Relaxed structures: NiVO4

In NiVO4, one V atom in 6 was replaced by Sn, Ta or W. All runs used one cell of 36 atoms, in which the atoms and the lattice relaxed.

Sn substituting for V in NiVO4 (Imma), 1 in 6, spin-polarized, relaxed in r2SCAN:
{"group": "Imm2", "cell": {"a": 6.183, "b": 17.313, "c": 6.537}, "sites": [["Ni", "4d", 0, 0.0853, 0.5062], ["Ni", "4d", 0, 0.2501, 0.4997], ["Ni", "4d", 0, 0.4153, 0.4979], ["O", "4c", 0.1829, 0.5, 0.5113], ["O", "4c", 0.1945, 0, 0.505], ["O", "4d", 0, 0.0899, 0.1998], ["O", "4d", 0, 0.0926, 0.7937], ["O", "4d", 0, 0.2478, 0.1864], ["O", "4d", 0, 0.2542, 0.808], ["O", "4d", 0, 0.4146, 0.8122], ["O", "4d", 0, 0.4192, 0.1891], ["O", "8e", 0.1968, 0.3318, 0.4952], ["O", "8e", 0.1976, 0.1676, 0.5005], ["Sn", "2a", 0, 0, 0.9781], ["V", "2b", 0, 0.5, 0.0411], ["V", "4d", 0, 0.1697, 0.0286], ["V", "4d", 0, 0.3344, 0.9608]]}

Sn substituting for V in NiVO4 (Imma), 1 in 6, spin-polarized, relaxed in PBEsol (doubtful):
{"group": "Imm2", "cell": {"a": 6.194, "b": 17.282, "c": 6.291}, "sites": [["Ni", "4d", 0, 0.0851, 0.5008], ["Ni", "4d", 0, 0.2499, 0.5001], ["Ni", "4d", 0, 0.4141, 0.4992], ["O", "4c", 0.1799, 0, 0.4941], ["O", "4c", 0.1976, 0.5, 0.499], ["O", "4d", 0, 0.0823, 0.8049], ["O", "4d", 0, 0.0853, 0.1951], ["O", "4d", 0, 0.2475, 0.1976], ["O", "4d", 0, 0.2501, 0.803], ["O", "4d", 0, 0.4076, 0.204], ["O", "4d", 0, 0.4081, 0.7971], ["O", "8e", 0.1947, 0.1684, 0.5032], ["O", "8e", 0.199, 0.3311, 0.4989], ["Sn", "2b", 0, 0.5, 0.0056], ["V", "2a", 0, 0, 0.9814], ["V", "4d", 0, 0.1648, 0.0155], ["V", "4d", 0, 0.3271, 0.9918]]}

Ta substituting for V in NiVO4 (Imma), 1 in 6, spin-polarized, relaxed in r2SCAN:
{"group": "Imm2", "cell": {"a": 6.166, "b": 17.172, "c": 6.737}, "sites": [["Ni", "4d", 0, 0.084, 0.5028], ["Ni", "4d", 0, 0.2494, 0.5016], ["Ni", "4d", 0, 0.4152, 0.5021], ["O", "4c", 0.1876, 0.5, 0.512], ["O", "4c", 0.1962, 0, 0.4953], ["O", "4d", 0, 0.0879, 0.8058], ["O", "4d", 0, 0.0888, 0.1877], ["O", "4d", 0, 0.248, 0.1853], ["O", "4d", 0, 0.254, 0.8106], ["O", "4d", 0, 0.4135, 0.8126], ["O", "4d", 0, 0.4205, 0.1898], ["O", "8e", 0.1957, 0.332, 0.4942], ["O", "8e", 0.1977, 0.1668, 0.504], ["Ta", "2a", 0, 0, 0.9659], ["V", "2b", 0, 0.5, 0.0421], ["V", "4d", 0, 0.1691, 0.0349], ["V", "4d", 0, 0.3337, 0.9593]]}

Ta substituting for V in NiVO4 (Imma), 1 in 6, spin-polarized, relaxed in PBEsol (doubtful):
{"group": "Imm2", "cell": {"a": 6.191, "b": 17.169, "c": 6.308}, "sites": [["Ni", "4d", 0, 0.085, 0.4993], ["Ni", "4d", 0, 0.2498, 0.5008], ["Ni", "4d", 0, 0.4151, 0.4997], ["O", "4c", 0.1859, 0.5, 0.5019], ["O", "4c", 0.1988, 0, 0.4986], ["O", "4d", 0, 0.0873, 0.7984], ["O", "4d", 0, 0.0882, 0.2004], ["O", "4d", 0, 0.2499, 0.1973], ["O", "4d", 0, 0.2516, 0.8043], ["O", "4d", 0, 0.4157, 0.8042], ["O", "4d", 0, 0.4172, 0.1953], ["O", "8e", 0.1967, 0.3326, 0.4978], ["O", "8e", 0.1996, 0.1684, 0.5021], ["Ta", "2a", 0, 0, 0.9953], ["V", "2b", 0, 0.5, 0.0087], ["V", "4d", 0, 0.173, 0.0058], ["V", "4d", 0, 0.3367, 0.9922]]}

W substituting for V in NiVO4 (Imma), 1 in 6, spin-polarized, relaxed in r2SCAN:
{"group": "Imm2", "cell": {"a": 6.145, "b": 17.258, "c": 6.739}, "sites": [["Ni", "4d", 0, 0.0832, 0.4944], ["Ni", "4d", 0, 0.2485, 0.5047], ["Ni", "4d", 0, 0.4144, 0.5008], ["O", "4c", 0.1946, 0.5, 0.5062], ["O", "4c", 0.1982, 0, 0.4891], ["O", "4d", 0, 0.082, 0.8037], ["O", "4d", 0, 0.087, 0.1833], ["O", "4d", 0, 0.2482, 0.1928], ["O", "4d", 0, 0.253, 0.8168], ["O", "4d", 0, 0.4131, 0.8098], ["O", "4d", 0, 0.4205, 0.1882], ["O", "8e", 0.1983, 0.1657, 0.5044], ["O", "8e", 0.1992, 0.3308, 0.4993], ["V", "2b", 0, 0.5, 0.041], ["V", "4d", 0, 0.1721, 0.0397], ["V", "4d", 0, 0.3353, 0.9593], ["W", "2a", 0, 0, 0.9664]]}

W substituting for V in NiVO4 (Imma), 1 in 6, spin-polarized, relaxed in PBEsol (doubtful):
{"group": "Imm2", "cell": {"a": 6.158, "b": 17.115, "c": 6.493}, "sites": [["Ni", "4d", 0, 0.0834, 0.4964], ["Ni", "4d", 0, 0.2491, 0.5024], ["Ni", "4d", 0, 0.4146, 0.4998], ["O", "4c", 0.1922, 0.5, 0.5039], ["O", "4c", 0.1962, 0, 0.4925], ["O", "4d", 0, 0.0823, 0.7981], ["O", "4d", 0, 0.0854, 0.1936], ["O", "4d", 0, 0.2495, 0.1966], ["O", "4d", 0, 0.2524, 0.8109], ["O", "4d", 0, 0.415, 0.8069], ["O", "4d", 0, 0.4191, 0.192], ["O", "8e", 0.1972, 0.1662, 0.5026], ["O", "8e", 0.1996, 0.3321, 0.4996], ["V", "2b", 0, 0.5, 0.0314], ["V", "4d", 0, 0.1738, 0.0252], ["V", "4d", 0, 0.3361, 0.9703], ["W", "2a", 0, 0, 0.9828]]}
